Relaxed structures: SnS2

The crystal structure of SnS2 was changed from Fd-3m to octahedral (1T) or I-42d. The composition was held, and the atoms and the lattice relaxed within each structure's symmetry.

SnS2 (I-42d), relaxed in r2SCAN+D3(BJ) (VASP):
{"group": "I-42d", "cell": {"a": 5.622, "c": 10.283}, "sites": [["S", "8d", 0.2387, 0.25, 0.625], ["Sn", "4a", 0, 0, 0]]}
